Ta3Nb2W3 (Immm)

Ta3Nb2W3 was derived from Ta3Nb2Mo3 (Immm) by replacing Mo by W.

The geometry is from r2SCAN (500 eV cutoff) under symmetry constraints. Values from the hybrid HSE06, PBEsol and the machine-learned potential MACE-MPA-0 follow a separate relaxation.

Computing times, on virtual CPUs of a shared AMD EPYC server
Method | k-points | One run
r2SCAN | 11×11×11 | 2.8 min on 1 CPU
PBEsol | 11×11×11 | 1.7 min on 1 CPU
r2SCAN+D3(BJ) | 11×11×11 | 84 s on 1 CPU
HSE06 | 9×9×9 | 41 s on 16 CPUs
MACE-MPA-0 | n/a | under 1 s on 1 CPU
One run is the wall time to compute the 8-atom cell from scratch, at fixed geometry with those k-points, plus any analysis of its bands, orbitals and charges, which differs between methods.

HSE06 tends to make a metal's bands too wide and its moments too large, so a GGA is often nearer to measurement. The density of states is a broadened average over interpolated bands, and can be 20% or more from the value at the Fermi level itself.

The crystal is orthorhombic (Immm). Its primitive cell in POSCAR format:
Ta3Nb2W3
1.0
-3.2405 0 0
0 4.6025 0
1.6203 -2.3012 -9.1651
Nb W Ta
2 3 3
Direct
0.7533 0.7533 0.5065
0.2467 0.2467 0.4935
0.5 0.5 0
0.3755 0.8755 0.751
0.6245 0.1245 0.249
0 0 0
0.1219 0.6219 0.2438
0.8781 0.3781 0.7562

Formation energy (eV/atom): r2SCAN gives −0.071, HSE06 gives −0.072, PBEsol gives −0.076, MACE-MPA-0 gives −0.088
Volume per atom (Å³): r2SCAN gives 17.09, HSE06 gives 17.03, PBEsol gives 16.75, MACE-MPA-0 gives 17.38
Bulk modulus (GPa): r2SCAN gives 231, PBEsol gives 239, MACE-MPA-0 gives 254
Density of states within 0.4 eV of E_F (states/eV per atom): r2SCAN gives 0.88, HSE06 gives 0.74, PBEsol gives 0.89
Shear modulus (GPa): r2SCAN gives 55, PBEsol gives 63, MACE-MPA-0 gives 75
Debye temperature from elasticity (K): r2SCAN gives 246, PBEsol gives 262, MACE-MPA-0 gives 286

It has no band gap in r2SCAN, and the states at the Fermi level are mainly W d, Nb d and Ta d. It has none in HSE06 either.

At 0 K, PBEsol finds no imaginary vibration at the zone centre.